Magnetic moments of TmNi4B (P6/mmm)

The starting structure is Materials Project mp-10129.

Method
VASP relaxed the atoms and the lattice in PBE, with PBE PAW potentials (B, Ni_pv, Tm_3), a 520 eV cutoff, Gaussian smearing of 0.1 eV and 6×6×4 k-points along the computed cell's own vectors. The spins are collinear and spin–orbit coupling is left out, so no moment has an orbital part. An atom's moment is the part within a sphere round it, so the atoms' moments needn't add up to the cell's.

Computing times, on virtual CPUs of a shared Intel Xeon server
Method | k-points | Work | Runs | Total CPU time
PBE (VASP) | 6×6×4 | 1 cell of 12 atoms, relaxed | 6 | 7.1 h
A total includes any relaxation, mostly from another method's geometry, and further runs for band edges, spin states, other properties or references, whose cells and meshes can differ.

The 4f electrons of Tm are frozen in the core, as in Tm³⁺, so no computed moment includes theirs. By Hund's rules the free ion has 7 μB, from spin and orbit together, and a crystal's field can lower that. The PBE formation energy is against the pure elements, each relaxed by the same method, and has no fitted corrections. In a test on known compounds, such values lay typically 0.05 eV per atom from measured enthalpies, and over 0.18 in one case of ten. It doesn't show whether the crystal is stable against other compounds.

Structure
The crystal is hexagonal, P6/mmm (No. 191), with a = 4.929 Å, c = 6.930 Å. These and the sites are of the conventional cell, and the computed one has 12 atoms.

Element | Site | Position | Spin moment in PBE, without the 4f electrons of Tm (μB)
B | 2d | 1/3, 2/3, 1/2 | 0.00
Ni | 6i | 0, 1/2, 0.2915 | 0.00
Ni | 2c | 1/3, 2/3, 0 | 0.00
Tm | 1b | 0, 0, 1/2 | 0.00
Tm | 1a | 0, 0, 0 | 0.00

Results
Property | Method and value
Net spin moment of the 12-atom cell, without the 4f electrons of Tm | PBE gives 0.00 μB
Formation energy | PBE gives −0.513 eV/atom
Volume | PBE gives 12.15 Å³ per atom

In PBE the state given has no atom with a moment of 0.1 μB or more, and no gap or one of under 0.1 eV. Its spins started with sizes of 1.5 μB on Ni. The crystal was first relaxed from a start with parallel spins, and two other patterns of signs were then tried at that geometry. Both ended with much the same moments as the first. An order that wasn't tried may lie lower. The relaxation kept the symmetry of the atoms and their starting spins. Any distortions of under 0.02 Å were then averaged out.

Experiment
The measured lattice constant a is 4.96 Å (Crystallography Open Database entry 1511266, 1982), while PBE gives 4.929 Å. The measured lattice constant c is 6.917 Å (Crystallography Open Database entry 1511266, 1982), while PBE gives 6.930 Å.